HfIr2Ga (I4/mmm)

HfIr2Ga was modelled from TiIr2Ga (I4/mmm) by replacing Ti by Hf.

How was it computed?
The geometry is from r2SCAN (our DFT code, 500 eV cutoff) under symmetry constraints. Values from the hybrid HSE06 (our DFT code) follow a separate relaxation.

Computing times, on virtual CPUs of a shared AMD EPYC server
Method | k-points | One run
r2SCAN (our DFT code) | 13×13×13 | 60 s on 1 CPU
r2SCAN+SOC (our DFT code) | 13×13×13 | 95 s on 2 CPUs
MS0 (VASP) | 13×13×13 | not given
HSE06 (our DFT code) | 11×11×11 | 49 s on 8 CPUs
HSE12s (our DFT code) | 11×11×11 | 64 s on 8 CPUs
One run is the wall time to compute the 4-atom cell from scratch, at fixed geometry with those k-points, plus any analysis of its bands, orbitals and charges, which differs between methods.

The plasma energy is the unscreened one, from the bands' slopes on the Fermi surface, which was sampled on a fine grid of its own, and not on the k-mesh. It is not the plasmon's energy, which is shifted by transitions between bands. Among metals that have been measured, Drude fits to optical data mostly come within 10% of such values for simple and noble metals. They are up to about 40% lower for transition metals and their compounds, and lower still for strongly correlated ones. The mean over directions is a root mean square, and can be far from the value in any one direction: here the values in the basal plane and along c differ by a factor of up to 3.8. Spin-orbit coupling can matter with Hf and Ir: in tests on metals with 5d elements, it lowered the plasma energy by 5% typically and 17% at most. The resistivity is only the part that phonons cause in a perfect, ordered crystal, by the Boltzmann equation with harmonic phonons and no thermal expansion. In tests, half of 74 compounds measured 1.1 to 2 times r2SCAN's value, or 1.2 to 2.1 times PBEsol's, in part from their defects. A quarter measured more, carbides often several times as much, and a few about a third less than was computed. Spin-orbit coupling is left out, and can matter with Hf or Ir: in tests with Ta, W, Re, Ir and Pt, leaving it out put the resistivity 4 to 36% low. The mean over directions is the inverse of the mean conductivity, and is near a polycrystal's value. HSE06 tends to make a metal's bands too wide and its moments too large, so a GGA is often nearer to measurement.

What does the calculation predict?
Method | Formation energy (eV/atom) | Volume per atom (Å³) | Resistivity from phonons at 300 K (mean over directions), in μΩ cm | Drude plasma energy (mean over directions), in eV
r2SCAN | −0.877 | 15.58 | 10.0 | 5.61
HSE06 | −0.994 | 15.53 | n/a | n/a

It has no band gap in r2SCAN. It has none in HSE06 or HSE12s either.

What is known of its stability?
At 0 K, r2SCAN finds no imaginary vibration in a supercell of 500 atoms.

Where are the atoms?
The crystal is tetragonal (I4/mmm). Its primitive cell in extended XYZ format, in Å:
4
Lattice="-2.0939 2.0939 3.5528 2.0939 -2.0939 3.5528 2.0939 2.0939 -3.5528" pbc="T T T"
Hf 0 0 0
Ga 0 0 3.553
Ir 0 2.094 1.776
Ir 2.094 0 1.776